Relaxed structures: CsMgCl3

Hydrostatic pressure was applied to CsMgCl3. The atoms and the lattice relaxed at each pressure.

CsMgCl3 (Pm-3m), relaxed in BLYP (our DFT code):
{"group": "Pm-3m", "cell": {"a": 5.217}, "sites": [["Cl", "3c", 0, 0.5, 0.5], ["Cs", "1a", 0, 0, 0], ["Mg", "1b", 0.5, 0.5, 0.5]]}

CsMgCl3 (Pm-3m), at 1 GPa, relaxed in r2SCAN (our DFT code):
{"group": "Pm-3m", "cell": {"a": 5.034}, "sites": [["Cl", "3c", 0, 0.5, 0.5], ["Cs", "1a", 0, 0, 0], ["Mg", "1b", 0.5, 0.5, 0.5]]}

CsMgCl3 (Pm-3m), at 1 GPa, relaxed in PBEsol (VASP):
{"group": "Pm-3m", "cell": {"a": 4.985}, "sites": [["Cl", "3c", 0, 0.5, 0.5], ["Cs", "1a", 0, 0, 0], ["Mg", "1b", 0.5, 0.5, 0.5]]}

CsMgCl3 (Pm-3m), at 1 GPa, relaxed in BLYP (our DFT code):
{"group": "Pm-3m", "cell": {"a": 5.159}, "sites": [["Cl", "3c", 0, 0.5, 0.5], ["Cs", "1a", 0, 0, 0], ["Mg", "1b", 0.5, 0.5, 0.5]]}

CsMgCl3 (Pm-3m), at 2 GPa, relaxed in r2SCAN (our DFT code):
{"group": "Pm-3m", "cell": {"a": 4.995}, "sites": [["Cl", "3c", 0, 0.5, 0.5], ["Cs", "1a", 0, 0, 0], ["Mg", "1b", 0.5, 0.5, 0.5]]}

CsMgCl3 (Pm-3m), at 2 GPa, relaxed in PBEsol (VASP):
{"group": "Pm-3m", "cell": {"a": 4.946}, "sites": [["Cl", "3c", 0, 0.5, 0.5], ["Cs", "1a", 0, 0, 0], ["Mg", "1b", 0.5, 0.5, 0.5]]}

CsMgCl3 (Pm-3m), at 2 GPa, relaxed in BLYP (our DFT code):
{"group": "Pm-3m", "cell": {"a": 5.11}, "sites": [["Cl", "3c", 0, 0.5, 0.5], ["Cs", "1a", 0, 0, 0], ["Mg", "1b", 0.5, 0.5, 0.5]]}

CsMgCl3 (Pm-3m), at 4 GPa, relaxed in r2SCAN (our DFT code):
{"group": "Pm-3m", "cell": {"a": 4.927}, "sites": [["Cl", "3c", 0, 0.5, 0.5], ["Cs", "1a", 0, 0, 0], ["Mg", "1b", 0.5, 0.5, 0.5]]}

CsMgCl3 (Pm-3m), at 4 GPa, relaxed in PBEsol (VASP):
{"group": "Pm-3m", "cell": {"a": 4.879}, "sites": [["Cl", "3c", 0, 0.5, 0.5], ["Cs", "1a", 0, 0, 0], ["Mg", "1b", 0.5, 0.5, 0.5]]}

CsMgCl3 (Pm-3m), at 4 GPa, relaxed in BLYP (our DFT code):
{"group": "Pm-3m", "cell": {"a": 5.028}, "sites": [["Cl", "3c", 0, 0.5, 0.5], ["Cs", "1a", 0, 0, 0], ["Mg", "1b", 0.5, 0.5, 0.5]]}
